Relaxed structures: Ag2BiGaSe4

The Ag and Ga atoms of Ag2BiGaSe4 were arranged in different patterns on the sites that they share. All patterns used one cell of 16 atoms with 6 of these sites, and the atoms and the lattice relaxed.

Ag2BiGaSe4 (P-1), C2/m order, relaxed in r2SCAN (VASP):
{"group": "P-1", "cell": {"a": 3.958, "b": 6.945, "c": 6.955, "alpha": 100.36, "beta": 106.51, "gamma": 90.0}, "sites": [["Ag", "2i", 0.2598, 0.7484, 0.5193], ["Bi", "1a", 0, 0, 0], ["Ga", "1e", 0.5, 0.5, 0], ["Se", "2i", 0.1173, 0.3969, 0.2353], ["Se", "2i", 0.3727, 0.1467, 0.7451]]}

Ag2BiGaSe4 (P-1), C2/m order, relaxed in PBEsol (VASP):
{"group": "P-1", "cell": {"a": 3.93, "b": 6.808, "c": 6.874, "alpha": 100.19, "beta": 90.02, "gamma": 106.77}, "sites": [["Ag", "2i", 0.2611, 0.5213, 0.7498], ["Bi", "1a", 0, 0, 0], ["Ga", "1f", 0.5, 0, 0.5], ["Se", "2i", 0.1209, 0.2438, 0.3966], ["Se", "2i", 0.3683, 0.7367, 0.1436]]}

Ag2BiGaSe4 (P-1), P-1 order, relaxed in PBEsol (VASP):
{"group": "P-1", "cell": {"a": 7.594, "b": 7.736, "c": 8.158, "alpha": 100.47, "beta": 98.03, "gamma": 116.24}, "sites": [["Ag", "2i", 0.0706, 0.2058, 0.5548], ["Ag", "2i", 0.3211, 0.8172, 0.3834], ["Bi", "2i", 0.2472, 0.2665, 0.0095], ["Ga", "2i", 0.1591, 0.7453, 0.8139], ["Se", "2i", 0.1843, 0.9061, 0.11], ["Se", "2i", 0.2022, 0.4357, 0.3205], ["Se", "2i", 0.2885, 0.0133, 0.6685], ["Se", "2i", 0.3202, 0.5414, 0.788]]}

Ag2BiGaSe4 (P1), Cm order, relaxed in r2SCAN (VASP):
16
Lattice="6.6575 1.989 -0.0732 0.0008 7.9532 -0.0006 -1.3113 -3.9773 6.8743" pbc="T T T"
Bi 0.004 0 0.021
Bi 0.005 3.976 0.021
Se 4.543 3.977 0.863
Se 4.543 7.953 0.863
Ga 2.956 1.987 1.747
Ga 2.957 5.964 1.747
Se 1.278 0 2.516
Se 1.278 3.977 2.516
Ag 5.982 0.001 3.374
Ag 5.983 3.978 3.373
Se 4.101 1.989 3.983
Se 4.101 5.966 3.982
Ag 2.602 0.001 5.121
Ag 2.603 3.977 5.12
Se 0.575 -1.99 6.142
Se 0.575 1.987 6.141

Ag2BiGaSe4 (P1), Cm order, relaxed in PBEsol (VASP):
16
Lattice="6.5796 1.9632 -0.0224 -0.0014 7.8577 0.0017 -1.2448 -3.9272 6.7168" pbc="T T T"
Se 4.521 3.928 0.895
Se 4.52 7.857 0.896
Ga 2.882 1.965 1.717
Ga 2.881 5.893 1.718
Se 1.253 0.001 2.556
Se 1.253 3.93 2.557
Ag 5.939 3.928 3.322
Ag 5.938 7.856 3.323
Se 4.111 1.964 3.968
Se 4.11 5.892 3.969
Ag 2.575 0 5.034
Ag 2.574 3.929 5.035
Se 0.675 -1.962 5.935
Se 0.674 1.967 5.936
Bi -1.242 0.002 6.712
Bi -1.243 3.931 6.713

Ag2BiGaSe4 (P1), P1 order, unstable to distortion according to a learned potential, relaxed in PBEsol (VASP):
16
Lattice="6.4435 2.0055 0.0197 0.0043 8.0052 -0.0015 -1.1768 -4.005 6.7184" pbc="T T T"
Se 4.466 8.069 0.946
Se 4.493 3.985 0.967
Ga 2.814 1.972 1.703
Ag 2.741 6.018 1.722
Se 1.207 0.166 2.648
Se 1.189 3.836 2.609
Ag -0.565 5.994 3.336
Ga 5.825 4.007 3.391
Se 4.159 2.062 4.002
Se 4.182 5.936 4.048
Ag 2.527 0.014 5.037
Ag 2.513 3.976 5.06
Se 0.647 1.985 5.778
Se 0.739 -1.966 5.932
Bi -1.159 -0.007 6.714
Bi 5.218 5.997 6.715
